ZrRhAl5 (P4/mmm)

The starting structure is a calculated one, made by putting other elements into a structure from the Materials Project or the Crystallography Open Database and relaxing it with the learned potential PET-OMat.

Structure relaxed by r2SCAN in our DFT code. Relaxed separately: the hybrid HSE06 (our DFT code) and PBEsol (our DFT code).

Computing times, on virtual CPUs of a shared AMD EPYC server
Method | k-points | One run
r2SCAN (our DFT code) | 8×8×5 | 22 s on 1 CPU
PBEsol (our DFT code) | 8×8×5 | 16 s on 1 CPU
r2SCAN-L (VASP) | 8×8×5 | not given
MS2 (GPAW) | 8×8×5 | not given
HSE06 (our DFT code) | 7×7×4 | 42 s on 2 CPUs
HISS (our DFT code) | 7×7×4 | 38 s on 2 CPUs
One run is the wall time to compute the 7-atom cell from scratch, at fixed geometry with those k-points, plus any analysis of its bands, orbitals and charges, which differs between methods.

The resistivity is only the part that phonons cause in a perfect, ordered crystal, by the Boltzmann equation with harmonic phonons and no thermal expansion. In tests, half of 74 compounds measured 1.1 to 2 times r2SCAN's value, or 1.2 to 2.1 times PBEsol's, in part from their defects. A quarter measured more, carbides often several times as much, and a few about a third less than was computed. The mean over directions is the inverse of the mean conductivity, and is near a polycrystal's value. HSE06 tends to make a metal's bands too wide and its moments too large, so a GGA is often nearer to measurement.

The crystal is tetragonal (P4/mmm). Its primitive cell in extended XYZ format, in Å:
7
Lattice="4.18 0 0 0 4.18 0 0 0 6.7535" pbc="T T T"
Al 2.09 2.09 0
Al 0 2.09 2.017
Al 0 2.09 4.736
Al 2.09 0 2.017
Al 2.09 0 4.736
Zr 0 0 0
Rh 0 0 3.377

Property | Method and value
Formation energy (eV/atom) | r2SCAN gives −0.689, HSE06 gives −0.753, PBEsol gives −0.630
Volume per atom (Å³) | r2SCAN gives 16.86, HSE06 gives 16.77, PBEsol gives 16.70
Resistivity from phonons at 300 K (mean over directions), in μΩ cm | r2SCAN gives 10.9, PBEsol gives 11.8
Bulk modulus (GPa) | HSE06 gives 123, PBEsol gives 120

It has no band gap in r2SCAN, and the states at the Fermi level are mainly Al p and Zr d. It has none in HSE06 or HISS either.

At 0 K, r2SCAN finds no imaginary vibration in a supercell of 126 atoms.